Crystal record: MgScZnPt (P4mm)

This crystal was built from MgScIrPt (P4mm) by replacing Ir by Zn.

Method
r2SCAN: meta-GGA DFT (our DFT code), gave the structure
PBEsol: plane-wave DFT (our DFT code), relaxed for itself

Computing times, on virtual CPUs of a shared AMD EPYC server
Method | k-points | One run
r2SCAN (our DFT code) | 11×11×6 | 36 s on 1 CPU
PBEsol (our DFT code) | 11×11×6 | 24 s on 1 CPU
rSCAN (GPAW) | 11×11×6 | not given
HSE06 (our DFT code) | 9×9×5 | 62 s on 2 CPUs
One run is the wall time to compute the 4-atom cell from scratch, at fixed geometry with those k-points, plus any analysis of its bands, orbitals and charges, which differs between methods.

The plasma energy is the unscreened one, from the bands' slopes on the Fermi surface, which was sampled on a fine grid of its own, and not on the k-mesh. It is not the plasmon's energy, which is shifted by transitions between bands. Among metals that have been measured, Drude fits to optical data mostly come within 10% of such values for simple and noble metals. They are up to about 40% lower for transition metals and their compounds, and lower still for strongly correlated ones. The mean over directions is a root mean square. Spin-orbit coupling can matter with Pt: in tests on metals with 5d elements, it lowered the plasma energy by 5% typically and 17% at most. The product ρλ of resistivity and mean free path follows from the Fermi surface alone, which was sampled on a fine grid of its own, and not on the k-mesh. It assumes one mean free path λ for all electrons, and gives neither ρ nor λ by itself. The smaller it is, the less resistivity a thin film's or wire's surfaces add. As a guide to real films it is rough: among metals that have been measured, fits to resistivity against thickness match it for some, and are larger for most, at times tenfold. The mean over directions is a harmonic one. Spin-orbit coupling can matter with Pt: in tests on W and Pt, it raised ρλ by 10 to 25%.

Properties
Formation energy (eV/atom): r2SCAN gives −0.718, PBEsol gives −0.655
Volume per atom (Å³): r2SCAN gives 17.42, PBEsol gives 17.14
Drude plasma energy (mean over directions), in eV: r2SCAN gives 5.81, PBEsol gives 5.57
Resistivity times mean free path, ρλ (mean over directions), in 10⁻¹⁶ Ω m²: r2SCAN gives 10.47, PBEsol gives 10.53

It has no band gap in r2SCAN. It has none in HSE06 either. Local-orbital optB88-vdW in the program CP2K has no result, as it failed a test of convergence.

Stability
At 0 K, PBEsol finds an imaginary vibration in a supercell of 128 atoms, which may only come from too few k-points, though PBEsol in the program VASP finds no imaginary vibration at the zone centre.

Structure
data_MgScZnPt
_symmetry_space_group_name_H-M 'P4mm'
_symmetry_Int_Tables_number 99
_cell_length_a 3.262
_cell_length_b 3.262
_cell_length_c 6.547
_cell_angle_alpha 90
_cell_angle_beta 90
_cell_angle_gamma 90
loop_
_atom_site_label
_atom_site_fract_x
_atom_site_fract_y
_atom_site_fract_z
Mg1 0 0 0.502
Sc1 0 0 0.976
Zn1 0.5 0.5 0.2506
Pt1 0.5 0.5 0.7473